Relaxed structures: LaCuCoGe2

In LaCuCoGe2, every Cu atom was replaced by Ni, Ag or Au. Each began in the structure of LaCuCoGe2, and the atoms and the lattice relaxed within its symmetry.

LaAgCoGe2 (I-4m2), held on the lattice of LaCuCoGe2, spin-polarized, relaxed in PBEsol (VASP):
{"group": "I-4m2", "cell": {"a": 4.141, "c": 10.02}, "sites": [["Ag", "2d", 0, 0.5, 0.75], ["Co", "2c", 0, 0.5, 0.25], ["Ge", "4e", 0, 0, 0.3784], ["La", "2a", 0, 0, 0]]}
